Relaxed structures: Ga8As5Sb3

One point defect at a time was put into Ga8As5Sb3: As-on-Ga antisite (site 1 of 6); As vacancy (site 3 of 4). The perfect cell has 32 atoms. Its lattice was held, and the atoms relaxed.

Ga8As5Sb3 (Pmm2), relaxed in r2SCAN+rVV10:
{"group": "Pmm2", "cell": {"a": 4.119, "b": 8.248, "c": 11.605}, "sites": [["As", "1c", 0.5, 0, 0.3844], ["As", "1c", 0.5, 0, 0.8655], ["As", "1d", 0.5, 0.5, 0.866], ["As", "2g", 0, 0.2467, 0.6295], ["Ga", "1a", 0, 0, 0.5052], ["Ga", "1a", 0, 0, 0.9821], ["Ga", "1b", 0, 0.5, 0.5176], ["Ga", "1b", 0, 0.5, 0.9864], ["Ga", "2h", 0.5, 0.2376, 0.2571], ["Ga", "2h", 0.5, 0.2483, 0.7476], ["Sb", "1d", 0.5, 0.5, 0.3831], ["Sb", "2g", 0, 0.246, 0.1207]]}

A neutral As-on-Ga antisite (site 1 of 6) in Ga8As5Sb3 (Pmm2), 32-atom cell, spin-polarized, relaxed in r2SCAN:
32
Lattice="8.2796 0 0 0 -8.285 0 -4.1398 0 -11.6403" pbc="T T T"
Ga 0 -4.142 -11.482
Ga 4.14 -4.142 -11.46
Ga 0 0 -11.441
As 4.14 0 -11.388
As -2.061 -4.142 -10.079
As 2.061 -4.142 -10.079
As -1.928 0 -10
As 1.928 0 -10
Ga -2.043 -6.216 -8.685
Ga 2.043 -6.216 -8.685
Ga -2.043 -2.069 -8.685
Ga 2.043 -2.069 -8.685
As 4.14 -6.248 -7.355
As 4.14 -2.037 -7.355
As 0 -6.216 -7.285
As 0 -2.069 -7.285
Ga 4.14 -4.142 -6.072
Ga 0 -4.142 -5.971
Ga 0 0 -5.882
Ga 4.14 0 -5.903
Sb 2.1 -4.142 -4.47
Sb 6.18 -4.142 -4.47
As 2.078 0 -4.489
As 6.201 0 -4.489
Ga 2.104 -6.318 -3.017
Ga 6.176 -6.318 -3.017
Ga 2.104 -1.967 -3.017
Ga 6.176 -1.967 -3.017
Sb 0 -6.201 -1.482
Sb 0 -2.084 -1.482
Sb 4.14 -6.248 -1.397
Sb 4.14 -2.037 -1.397

A neutral As-on-Ga antisite (site 1 of 6) in Ga8As5Sb3 (Pmm2), 32-atom cell, spin-polarized, relaxed in PBEsol:
32
Lattice="8.2527 0 0 0 -8.2677 0 -4.1263 0 -11.6344" pbc="T T T"
Ga 0 -4.134 -11.474
Ga 4.126 -4.134 -11.442
Ga 0 0 -11.448
As 4.126 0 -11.39
As -2.053 -4.134 -10.071
As 2.053 -4.134 -10.071
As -1.939 0 -10.005
As 1.939 0 -10.005
Ga -2.043 -6.201 -8.681
Ga 2.043 -6.201 -8.681
Ga -2.043 -2.067 -8.681
Ga 2.043 -2.067 -8.681
As 0 -6.211 -7.289
As 4.126 -6.234 -7.343
As 0 -2.057 -7.289
As 4.126 -2.033 -7.343
Ga 4.126 -4.134 -6.061
Ga 0 -4.134 -5.979
Ga 0 0 -5.882
Ga 4.126 0 -5.897
Sb 2.086 -4.134 -4.464
Sb 6.167 -4.134 -4.464
As 2.069 0 -4.489
As 6.183 0 -4.489
Ga 2.096 -6.306 -3.016
Ga 6.156 -6.306 -3.016
Ga 2.096 -1.961 -3.016
Ga 6.156 -1.961 -3.016
Sb 0 -6.179 -1.473
Sb 0 -2.088 -1.473
Sb 4.126 -6.23 -1.397
Sb 4.126 -2.038 -1.397

A neutral As-on-Ga antisite (site 1 of 6) in Ga8As5Sb3 (Pmm2), 32-atom cell, spin-polarized, relaxed in r2SCAN+rVV10:
32
Lattice="8.239 0 0 0 -8.2483 0 -4.1195 0 -11.6051" pbc="T T T"
Ga 0 -4.124 -11.445
Ga 4.119 -4.124 -11.424
Ga 0 0 -11.411
As 4.119 0 -11.35
As -2.051 -4.124 -10.047
As 2.051 -4.124 -10.047
As -1.918 0 -9.968
As 1.918 0 -9.968
Ga -2.033 -6.188 -8.659
Ga 2.033 -6.188 -8.659
Ga -2.033 -2.06 -8.659
Ga 2.033 -2.06 -8.659
As 0 -6.19 -7.262
As 4.119 -6.222 -7.334
As 0 -2.059 -7.262
As 4.119 -2.026 -7.334
Ga 4.119 -4.124 -6.058
Ga 0 -4.124 -5.952
Ga 0 0 -5.864
Ga 4.119 0 -5.885
Sb 2.091 -4.124 -4.456
Sb 6.148 -4.124 -4.456
As 2.068 0 -4.478
As 6.171 0 -4.478
Ga 2.093 -6.29 -3.009
Ga 6.145 -6.29 -3.009
Ga 2.093 -1.958 -3.009
Ga 6.145 -1.958 -3.009
Sb 0 -6.172 -1.477
Sb 0 -2.077 -1.477
Sb 4.119 -6.219 -1.393
Sb 4.119 -2.029 -1.393

A neutral As vacancy (site 3 of 4) in Ga8As5Sb3 (Pmm2), 32-atom cell, relaxed in r2SCAN:
31
Lattice="8.2796 0 0 0 -8.285 0 -4.1398 0 -11.6403" pbc="T T T"
Ga 0.025 -8.246 -11.504
Ga 4.088 -0.028 -11.504
Ga -3.967 -4.219 -11.253
Ga -0.199 -4.056 -11.253
As -2.083 -8.28 -10.185
As 2.057 -8.28 -10.088
As 2.057 -4.137 -10.104
Ga -2.136 -6.336 -8.701
Ga 2.037 -6.206 -8.735
Ga 2.076 -2.068 -8.735
Ga -2.03 -1.938 -8.701
As -0.045 -6.216 -7.366
As 4.159 -2.058 -7.366
As 4.1 -6.236 -7.332
As 0.014 -2.038 -7.332
Ga -0.025 -4.138 -6.027
Ga 4.138 -4.136 -6.027
Ga -0.044 -8.26 -5.873
Ga 4.158 -0.014 -5.873
As 2.057 -8.28 -4.481
Sb 2.057 -4.137 -4.471
Sb 6.197 -4.137 -4.455
As 6.197 -8.28 -4.427
Ga 2.064 -6.314 -2.98
Ga 2.05 -1.96 -2.98
Ga 6.176 -6.277 -2.947
Ga 6.218 -1.998 -2.947
Sb -0.006 -6.214 -1.383
Sb 4.12 -2.06 -1.383
Sb 4.099 -6.12 -1.342
Sb 0.015 -2.154 -1.342

A neutral As vacancy (site 3 of 4) in Ga8As5Sb3 (Pmm2), 32-atom cell, relaxed in PBEsol:
31
Lattice="8.2527 0 0 0 -8.2677 0 -4.1263 0 -11.6344" pbc="T T T"
Ga 0.002 -8.138 -11.493
Ga 4.098 -0.119 -11.493
Ga -3.777 -4.489 -10.98
Ga -0.376 -3.768 -10.98
As -2.076 -8.262 -10.158
As 2.05 -8.262 -10.092
As 2.05 -4.128 -10.141
Ga -2.329 -6.122 -8.93
Ga -1.823 -2.135 -8.93
Ga 1.961 -6.173 -8.716
Ga 2.14 -2.084 -8.716
As -0.193 -6.167 -7.465
As 4.293 -2.09 -7.465
As 4.033 -6.252 -7.32
As 0.068 -2.005 -7.32
Ga -0.02 -4.135 -6.082
Ga 4.121 -4.122 -6.082
Ga -0.084 -8.181 -5.907
Ga 4.185 -0.076 -5.907
As 2.05 -8.262 -4.527
Sb 2.05 -4.128 -4.469
As 6.177 -8.262 -4.364
Sb 6.177 -4.128 -4.447
Ga 2.092 -6.315 -2.993
Ga 2.009 -1.942 -2.993
Ga 6.096 -6.233 -2.885
Ga 6.257 -2.024 -2.885
Sb 0.004 -6.263 -1.397
Sb 4.097 -1.994 -1.397
Sb 4.029 -5.912 -1.231
Sb 0.071 -2.345 -1.231

A neutral As vacancy (site 3 of 4) in Ga8As5Sb3 (Pmm2), 32-atom cell, relaxed in r2SCAN+rVV10:
31
Lattice="8.239 0 0 0 -8.2483 0 -4.1195 0 -11.6051" pbc="T T T"
Ga 0.025 -8.195 -11.47
Ga 4.068 -0.043 -11.47
Ga -3.913 -4.231 -11.188
Ga -0.233 -4.006 -11.188
As -2.073 -8.243 -10.158
As 2.047 -8.243 -10.057
As 2.047 -4.119 -10.077
Ga -2.145 -6.279 -8.705
Ga 2.02 -6.177 -8.707
Ga 2.074 -2.06 -8.707
Ga -2 -1.958 -8.705
As -0.063 -6.183 -7.357
As 4.156 -2.054 -7.357
As 4.074 -6.211 -7.31
As 0.02 -2.026 -7.31
Ga -0.023 -4.119 -6.014
Ga 4.116 -4.118 -6.014
Ga -0.053 -8.215 -5.859
Ga 4.146 -0.022 -5.859
As 2.047 -8.243 -4.479
Sb 2.047 -4.119 -4.457
As 6.166 -8.243 -4.397
Sb 6.166 -4.119 -4.444
Ga 2.056 -6.29 -2.974
Ga 2.037 -1.948 -2.974
Ga 6.136 -6.238 -2.927
Ga 6.197 -1.999 -2.927
Sb -0.005 -6.198 -1.378
Sb 4.098 -2.04 -1.378
Sb 4.069 -6.063 -1.322
Sb 0.025 -2.174 -1.322
